Si4Se3S (P1)

This crystal was derived from SiSe (Cmc21) by replacing 25% of the Se by S in an ordered pattern.

Method
VASP relaxed the cell in r2SCAN+rVV10, with PBE PAW potentials (Si, S, Se), a 450 eV cutoff, Gaussian smearing of 0.1 eV. That geometry also served for the hybrid HSE06 (VASP). A copy was also relaxed with rev-vdW-DF2 (VASP).

Computing times, on virtual CPUs of a shared AMD EPYC server
Method | k-points | One run
r2SCAN+rVV10 (VASP) | 8×8×6 | 3.8 min on 12 CPUs
rev-vdW-DF2 (VASP) | 8×8×6 | 3.4 min on 2 CPUs
HSE06 (VASP) | 3×3×3 | 4.2 min on 8 CPUs
One run is the wall time to compute the 8-atom cell from scratch, at fixed geometry with those k-points, plus any analysis of its bands, orbitals and charges, which differs between methods. Semilocal runs correct the energies, forces and stresses of HSE06 (VASP) for a coarse k-mesh, and a single run's time leaves them out.

The formation energy's elemental references include the S8 molecule. The HSE06 k-mesh is coarse, which can put its gap about 0.05 eV off.

Structure
data_Si4Se3S
_symmetry_space_group_name_H-M 'P1'
_symmetry_Int_Tables_number 1
_cell_length_a 5.252
_cell_length_b 5.253
_cell_length_c 7.194
_cell_angle_alpha 99.02
_cell_angle_beta 99.24
_cell_angle_gamma 97.69
loop_
_atom_site_label
_atom_site_fract_x
_atom_site_fract_y
_atom_site_fract_z
Si1 0.2286 0.7269 0.9104
Si2 0.7281 0.2266 0.9106
Si3 0.5301 0.5283 0.0951
Si4 0.0194 0.0175 0.0951
S1 0.8454 0.7987 0.2872
Se1 0.3521 0.302 0.307
Se2 0.4473 0.9007 0.6966
Se3 0.9534 0.3949 0.6979

Stability
Its r2SCAN+rVV10 energy of mixing from SiSe and SiS in the Cmc21 structure is +3 meV/atom.

Properties
Method | Band gap (eV) | Formation energy (eV/atom) | Volume per atom (Å³)
r2SCAN+rVV10 | 0.55 | −0.379 | 23.86
HSE06 | 1.00 | n/a | n/a
rev-vdW-DF2 | 0.61 | −0.313 | 23.75

In r2SCAN+rVV10 the gap is indirect; the valence edge is mainly Se p and Si p.